Relaxed structures: Mo4SSe4Te3

In Mo4SSe4Te3, one Mo atom in 12 (site 1 of 4) was replaced by Sc, In or Ta. All runs used one cell of 36 atoms, in which the atoms and the lattice relaxed.

Mo4SSe4Te3 (P3m1), relaxed in rev-vdW-DF2 (VASP):
{"group": "P3m1", "cell": {"a": 3.37, "c": 26.571}, "sites": [["Mo", "1b", "1/3", "2/3", 0.3713], ["Mo", "1b", "1/3", "2/3", 0.8742], ["Mo", "1c", "2/3", "1/3", 0.1156], ["Mo", "1c", "2/3", "1/3", 0.6269], ["S", "1c", "2/3", "1/3", 0.8181], ["Se", "1b", "1/3", "2/3", 0.054], ["Se", "1b", "1/3", "2/3", 0.5653], ["Se", "1c", "2/3", "1/3", 0.3096], ["Se", "1c", "2/3", "1/3", 0.9371], ["Te", "1b", "1/3", "2/3", 0.187], ["Te", "1b", "1/3", "2/3", 0.6983], ["Te", "1c", "2/3", "1/3", 0.4426]]}

Mo4SSe4Te3 (P3m1), relaxed in r2SCAN+rVV10 (VASP):
{"group": "P3m1", "cell": {"a": 3.377, "c": 26.791}, "sites": [["Mo", "1b", "1/3", "2/3", 0.3712], ["Mo", "1b", "1/3", "2/3", 0.8746], ["Mo", "1c", "2/3", "1/3", 0.1154], ["Mo", "1c", "2/3", "1/3", 0.627], ["S", "1c", "2/3", "1/3", 0.8193], ["Se", "1b", "1/3", "2/3", 0.055], ["Se", "1b", "1/3", "2/3", 0.5665], ["Se", "1c", "2/3", "1/3", 0.3107], ["Se", "1c", "2/3", "1/3", 0.9363], ["Te", "1b", "1/3", "2/3", 0.1855], ["Te", "1b", "1/3", "2/3", 0.6971], ["Te", "1c", "2/3", "1/3", 0.4413]]}

Sc substituting for Mo (site 1 of 4) in Mo4SSe4Te3 (P3m1), 1 in 12, relaxed in rev-vdW-DF2 (VASP):
{"group": "P31m", "cell": {"a": 5.865, "c": 26.643}, "sites": [["Mo", "1a", 0, 0, 0.3726], ["Mo", "2b", "1/3", "2/3", 0.3726], ["Mo", "2b", "1/3", "2/3", 0.8845], ["Mo", "3c", 0, 0.3331, 0.1263], ["Mo", "3c", 0, 0.3334, 0.6272], ["S", "1a", 0, 0, 0.1821], ["S", "2b", "1/3", "2/3", 0.1821], ["Sc", "1a", 0, 0, 0.8916], ["Se", "1a", 0, 0, 0.0637], ["Se", "1a", 0, 0, 0.6885], ["Se", "2b", "1/3", "2/3", 0.0638], ["Se", "2b", "1/3", "2/3", 0.6885], ["Se", "3c", 0, 0.3333, 0.4339], ["Se", "3c", 0, 0.355, 0.9489], ["Te", "1a", 0, 0, 0.5563], ["Te", "2b", "1/3", "2/3", 0.5563], ["Te", "3c", 0, 0.3333, 0.3017], ["Te", "3c", 0, 0.3353, 0.8119]]}

In substituting for Mo (site 1 of 4) in Mo4SSe4Te3 (P3m1), 1 in 12, relaxed in rev-vdW-DF2 (VASP):
{"group": "P31m", "cell": {"a": 5.872, "c": 26.736}, "sites": [["In", "1a", 0, 0, 0.1046], ["Mo", "1a", 0, 0, 0.6273], ["Mo", "2b", "1/3", "2/3", 0.1162], ["Mo", "2b", "1/3", "2/3", 0.6273], ["Mo", "3c", 0, 0.6666, 0.3741], ["Mo", "3c", 0, 0.6671, 0.8723], ["S", "1a", 0, 0, 0.8168], ["S", "2b", "1/3", "2/3", 0.8168], ["Se", "1a", 0, 0, 0.3131], ["Se", "1a", 0, 0, 0.9349], ["Se", "2b", "1/3", "2/3", 0.3132], ["Se", "2b", "1/3", "2/3", 0.9345], ["Se", "3c", 0, 0.6234, 0.0499], ["Se", "3c", 0, 0.6667, 0.5663], ["Te", "1a", 0, 0, 0.4448], ["Te", "2b", "1/3", "2/3", 0.4447], ["Te", "3c", 0, 0.655, 0.1904], ["Te", "3c", 0, 0.6667, 0.6979]]}

Ta substituting for Mo (site 1 of 4) in Mo4SSe4Te3 (P3m1), 1 in 12, relaxed in rev-vdW-DF2 (VASP) (doubtful):
{"group": "P31m", "cell": {"a": 5.86, "c": 26.503}, "sites": [["Mo", "1a", 0, 0, 0.373], ["Mo", "2b", "1/3", "2/3", 0.373], ["Mo", "2b", "1/3", "2/3", 0.8847], ["Mo", "3c", 0, 0.3332, 0.6284], ["Mo", "3c", 0, 0.3333, 0.1256], ["S", "1a", 0, 0, 0.1817], ["S", "2b", "1/3", "2/3", 0.1817], ["Se", "1a", 0, 0, 0.0627], ["Se", "1a", 0, 0, 0.6901], ["Se", "2b", "1/3", "2/3", 0.0627], ["Se", "2b", "1/3", "2/3", 0.69], ["Se", "3c", 0, 0.3333, 0.4345], ["Se", "3c", 0, 0.3399, 0.9474], ["Ta", "1a", 0, 0, 0.8862], ["Te", "1a", 0, 0, 0.5571], ["Te", "2b", "1/3", "2/3", 0.5571], ["Te", "3c", 0, 0.3333, 0.3016], ["Te", "3c", 0, 0.3377, 0.8128]]}

Ta substituting for Mo (site 1 of 4) in Mo4SSe4Te3 (P3m1), 1 in 12, relaxed in r2SCAN+rVV10 (VASP):
{"group": "P31m", "cell": {"a": 5.873, "c": 26.723}, "sites": [["Mo", "1a", 0, 0, 0.6273], ["Mo", "2b", "1/3", "2/3", 0.115], ["Mo", "2b", "1/3", "2/3", 0.6273], ["Mo", "3c", 0, 0.6667, 0.8749], ["Mo", "3c", 0, 0.6668, 0.3713], ["S", "1a", 0, 0, 0.8196], ["S", "2b", "1/3", "2/3", 0.8196], ["Se", "1a", 0, 0, 0.3108], ["Se", "1a", 0, 0, 0.9366], ["Se", "2b", "1/3", "2/3", 0.3109], ["Se", "2b", "1/3", "2/3", 0.9365], ["Se", "3c", 0, 0.6601, 0.0538], ["Se", "3c", 0, "2/3", 0.5668], ["Ta", "1a", 0, 0, 0.1135], ["Te", "1a", 0, 0, 0.4414], ["Te", "2b", "1/3", "2/3", 0.4414], ["Te", "3c", 0, 0.6622, 0.1856], ["Te", "3c", 0, 0.6667, 0.6973]]}
